Relaxed structures: BaSeBr

A uniaxial stress strained BaSeBr along [010]. Positive strain is tensile. Indices refer to the conventional cell of the ordered crystal (Immm). The atoms and the rest of the lattice relaxed, so that the only stress is the imposed one.

BaSeBr (Immm), relaxed in LDA (GPAW):
{"group": "Immm", "cell": {"a": 4.538, "b": 5.923, "c": 15.117}, "sites": [["Ba", "4i", 0, 0, 0.3641], ["Br", "4j", 0, 0.5, 0.2862], ["Se", "4g", 0, 0.2976, 0]]}

BaSeBr (Immm), -1.5% uniaxial strain along [010], relaxed in r2SCAN (our DFT code):
{"group": "Immm", "cell": {"a": 4.655, "b": 6.094, "c": 15.575}, "sites": [["Ba", "4i", 0, 0, 0.3645], ["Br", "4j", 0, 0.5, 0.2849], ["Se", "4g", 0, 0.3028, 0]]}

BaSeBr (Immm), -1.5% uniaxial strain along [010], relaxed in PBEsol (our DFT code):
{"group": "Immm", "cell": {"a": 4.583, "b": 5.98, "c": 15.312}, "sites": [["Ba", "4i", 0, 0, 0.3646], ["Br", "4j", 0, 0.5, 0.285], ["Se", "4g", 0, 0.2993, 0]]}

BaSeBr (Immm), -1.5% uniaxial strain along [010], relaxed in LDA (GPAW):
{"group": "Immm", "cell": {"a": 4.548, "b": 5.836, "c": 15.245}, "sites": [["Ba", "4i", 0, 0, 0.3653], ["Br", "4j", 0, 0.5, 0.2836], ["Se", "4g", 0, 0.2944, 0]]}

BaSeBr (Immm), -3% uniaxial strain along [010], relaxed in r2SCAN (our DFT code):
{"group": "Immm", "cell": {"a": 4.665, "b": 6.001, "c": 15.687}, "sites": [["Ba", "4i", 0, 0, 0.3655], ["Br", "4j", 0, 0.5, 0.2828], ["Se", "4g", 0, 0.2997, 0]]}

BaSeBr (Immm), -3% uniaxial strain along [010], relaxed in PBEsol (our DFT code):
{"group": "Immm", "cell": {"a": 4.593, "b": 5.889, "c": 15.431}, "sites": [["Ba", "4i", 0, 0, 0.3657], ["Br", "4j", 0, 0.5, 0.2826], ["Se", "4g", 0, 0.296, 0]]}

BaSeBr (Immm), -3% uniaxial strain along [010], relaxed in LDA (GPAW):
{"group": "Immm", "cell": {"a": 4.559, "b": 5.747, "c": 15.368}, "sites": [["Ba", "4i", 0, 0, 0.3665], ["Br", "4j", 0, 0.5, 0.281], ["Se", "4g", 0, 0.291, 0]]}

BaSeBr (Immm), -4.5% uniaxial strain along [010], relaxed in r2SCAN (our DFT code):
{"group": "Immm", "cell": {"a": 4.676, "b": 5.908, "c": 15.796}, "sites": [["Ba", "4i", 0, 0, 0.3665], ["Br", "4j", 0, 0.5, 0.2807], ["Se", "4g", 0, 0.2965, 0]]}

BaSeBr (Immm), -4.5% uniaxial strain along [010], relaxed in PBEsol (our DFT code):
{"group": "Immm", "cell": {"a": 4.605, "b": 5.798, "c": 15.545}, "sites": [["Ba", "4i", 0, 0, 0.3668], ["Br", "4j", 0, 0.5, 0.2802], ["Se", "4g", 0, 0.2926, 0]]}

BaSeBr (Immm), -4.5% uniaxial strain along [010], relaxed in LDA (GPAW):
{"group": "Immm", "cell": {"a": 4.573, "b": 5.659, "c": 15.482}, "sites": [["Ba", "4i", 0, 0, 0.3677], ["Br", "4j", 0, 0.5, 0.2784], ["Se", "4g", 0, 0.2875, 0]]}

BaSeBr (Immm), -4.5% uniaxial strain along [010], other dimensions held, relaxed in r2SCAN (our DFT code):
{"group": "Immm", "cell": {"a": 4.646, "b": 5.908, "c": 15.46}, "sites": [["Ba", "4i", 0, 0, 0.3658], ["Br", "4j", 0, 0.5, 0.2832], ["Se", "4g", 0, 0.2964, 0]]}

BaSeBr (Immm), -4.5% uniaxial strain along [010], other dimensions held, relaxed in PBEsol (our DFT code):
{"group": "Immm", "cell": {"a": 4.574, "b": 5.798, "c": 15.189}, "sites": [["Ba", "4i", 0, 0, 0.3659], ["Br", "4j", 0, 0.5, 0.2831], ["Se", "4g", 0, 0.2925, 0]]}

BaSeBr (Immm), -4.5% uniaxial strain along [010], other dimensions held, relaxed in LDA (GPAW):
{"group": "Immm", "cell": {"a": 4.538, "b": 5.659, "c": 15.113}, "sites": [["Ba", "4i", 0, 0, 0.3669], ["Br", "4j", 0, 0.5, 0.2812], ["Se", "4g", 0, 0.2872, 0]]}
